Relaxed structures: HfTiSe4

One point defect at a time was put into HfTiSe4: Ti-on-Hf antisite; Se interstitial; F interstitial. The perfect cell has 24 atoms. Its lattice was held, and the atoms relaxed.

HfTiSe4 (Imma), relaxed in PBEsol:
{"group": "Imma", "cell": {"a": 7.186, "b": 7.428, "c": 10.302}, "sites": [["Hf", "4a", 0, 0, 0], ["Se", "8h", 0, 0.0055, 0.2558], ["Se", "8i", 0.2382, 0.25, 0.499], ["Ti", "4c", 0.25, 0.25, 0.25]]}

A neutral Ti-on-Hf antisite in HfTiSe4 (Imma), 24-atom cell, relaxed in r2SCAN:
{"group": "P2/m", "cell": {"a": 7.57, "b": 7.335, "c": 10.518, "beta": 90.0}, "sites": [["Hf", "1a", 0, 0, 0], ["Hf", "1f", 0, 0.5, 0.5], ["Hf", "1h", 0.5, 0.5, 0.5], ["Se", "2m", 0.0133, 0, 0.2519], ["Se", "2m", 0.4925, 0, 0.2443], ["Se", "2n", 0.0132, 0.5, 0.246], ["Se", "2n", 0.4919, 0.5, 0.2469], ["Se", "4o", 0.2506, 0.2445, 0.4945], ["Se", "4o", 0.2575, 0.2486, 0.0025], ["Ti", "1d", 0.5, 0, 0], ["Ti", "4o", 0.2534, 0.2496, 0.2471]]}

A neutral Ti-on-Hf antisite in HfTiSe4 (Imma), 24-atom cell, relaxed in PBEsol:
{"group": "P2/m", "cell": {"a": 7.428, "b": 7.186, "c": 10.302, "beta": 90.0}, "sites": [["Hf", "1a", 0, 0, 0], ["Hf", "1f", 0, 0.5, 0.5], ["Hf", "1h", 0.5, 0.5, 0.5], ["Se", "2m", 0.0084, 0, 0.2551], ["Se", "2m", 0.4978, 0, 0.247], ["Se", "2n", 0.0082, 0.5, 0.2428], ["Se", "2n", 0.4973, 0.5, 0.2435], ["Se", "4o", 0.2506, 0.2381, 0.497], ["Se", "4o", 0.258, 0.2547, 0.9991], ["Ti", "1d", 0.5, 0, 0], ["Ti", "4o", 0.2536, 0.2495, 0.2463]]}

A neutral Se interstitial in HfTiSe4 (Imma), 24-atom cell, spin-polarized, relaxed in r2SCAN:
{"group": "P2/m", "cell": {"a": 7.335, "b": 7.57, "c": 10.518, "beta": 90.0}, "sites": [["Hf", "4o", 0.2587, 0.2442, 0.2606], ["Se", "1b", 0, 0.5, 0], ["Se", "2m", 0.0014, 0, 0.7525], ["Se", "2m", 0.4864, 0, 0.7548], ["Se", "2n", 0.0023, 0.5, 0.2579], ["Se", "2n", 0.493, 0.5, 0.7455], ["Se", "4o", 0.2494, 0.2588, 0.5064], ["Se", "4o", 0.2501, 0.2388, 0.0021], ["Ti", "1a", 0, 0, 0], ["Ti", "1d", 0.5, 0, 0], ["Ti", "1f", 0, 0.5, 0.5], ["Ti", "1h", 0.5, 0.5, 0.5]]}

A neutral Se interstitial in HfTiSe4 (Imma), 24-atom cell, spin-polarized, relaxed in PBEsol:
{"group": "P2/m", "cell": {"a": 7.186, "b": 7.428, "c": 10.302, "beta": 90.0}, "sites": [["Hf", "4o", 0.2597, 0.2438, 0.2612], ["Se", "1b", 0, 0.5, 0], ["Se", "2m", 0.0078, 0, 0.7504], ["Se", "2m", 0.4783, 0, 0.7526], ["Se", "2n", 0.0029, 0.5, 0.7424], ["Se", "2n", 0.4861, 0.5, 0.7483], ["Se", "4o", 0.2496, 0.2539, 0.5109], ["Se", "4o", 0.2518, 0.2448, 0.999], ["Ti", "1a", 0, 0, 0], ["Ti", "1d", 0.5, 0, 0], ["Ti", "1f", 0, 0.5, 0.5], ["Ti", "1h", 0.5, 0.5, 0.5]]}

A neutral F interstitial in HfTiSe4 (Imma), 24-atom cell, spin-polarized, relaxed in r2SCAN:
{"group": "P2/m", "cell": {"a": 7.335, "b": 7.57, "c": 10.518, "beta": 90.0}, "sites": [["F", "1b", 0, 0.5, 0], ["Hf", "4o", 0.2507, 0.2498, 0.2492], ["Se", "2m", 0.0045, 0, 0.7534], ["Se", "2m", 0.4939, 0, 0.7541], ["Se", "2n", 0.0038, 0.5, 0.7455], ["Se", "2n", 0.4934, 0.5, 0.7458], ["Se", "4o", 0.2498, 0.238, 0.9975], ["Se", "4o", 0.2499, 0.2608, 0.5023], ["Ti", "1a", 0, 0, 0], ["Ti", "1d", 0.5, 0, 0], ["Ti", "1f", 0, 0.5, 0.5], ["Ti", "1h", 0.5, 0.5, 0.5]]}

A neutral F interstitial in HfTiSe4 (Imma), 24-atom cell, spin-polarized, relaxed in PBEsol:
{"group": "P2/m", "cell": {"a": 7.186, "b": 7.428, "c": 10.302, "beta": 90.0}, "sites": [["F", "1b", 0, 0.5, 0], ["Hf", "4o", 0.2521, 0.2494, 0.2512], ["Se", "2m", 0.0103, 0, 0.7504], ["Se", "2m", 0.4857, 0, 0.7519], ["Se", "2n", 0.0079, 0.5, 0.7487], ["Se", "2n", 0.4865, 0.5, 0.7486], ["Se", "4o", 0.2492, 0.2433, 0.9955], ["Se", "4o", 0.2497, 0.2559, 0.5067], ["Ti", "1a", 0, 0, 0], ["Ti", "1d", 0.5, 0, 0], ["Ti", "1f", 0, 0.5, 0.5], ["Ti", "1h", 0.5, 0.5, 0.5]]}
